Relaxed structures: InGaSSe

A uniaxial stress strained InGaSSe along [1-100]. Positive strain is tensile. Indices refer to the conventional cell of the ordered crystal (P-6m2). The atoms and the rest of the lattice relaxed, so that the only stress is the imposed one.

InGaSSe (P-6m2), -1% uniaxial strain along [1-100], relaxed in PBE+D3(BJ) (VASP):
{"group": "Amm2", "cell": {"a": 16.146, "b": 3.817, "c": 6.527}, "sites": [["Ga", "4c", 0.076, 0, 0.3339], ["In", "4c", 0.414, 0, 0.998], ["S", "4c", 0.1374, 0, 0.6682], ["Se", "4c", 0.3261, 0, 0.3333]]}

InGaSSe (P-6m2), -2% uniaxial strain along [1-100], relaxed in PBE+D3(BJ) (VASP):
{"group": "Amm2", "cell": {"a": 16.184, "b": 3.828, "c": 6.461}, "sites": [["Ga", "4c", 0.0758, 0, 0.3343], ["In", "4c", 0.4142, 0, 0.996], ["S", "4c", 0.1375, 0, 0.6697], ["Se", "4c", 0.3261, 0, 0.3333]]}

InGaSSe (P-6m2), -3% uniaxial strain along [1-100], relaxed in PBE+D3(BJ) (VASP):
{"group": "Amm2", "cell": {"a": 16.209, "b": 3.842, "c": 6.395}, "sites": [["Ga", "4c", 0.0757, 0, 0.3406], ["In", "4c", 0.4144, 0, 0.988], ["S", "4c", 0.1376, 0, 0.6771], ["Se", "4c", 0.326, 0, 0.3276]]}

InGaSSe (P-6m2), -3% uniaxial strain along [1-100], other dimensions held, relaxed in PBE+D3(BJ) (VASP):
{"group": "Amm2", "cell": {"a": 16.104, "b": 3.806, "c": 6.395}, "sites": [["Ga", "4c", 0.076, 0, 0.3382], ["In", "4c", 0.414, 0, 0.9915], ["S", "4c", 0.1387, 0, 0.674], ["Se", "4c", 0.3246, 0, 0.3296]]}
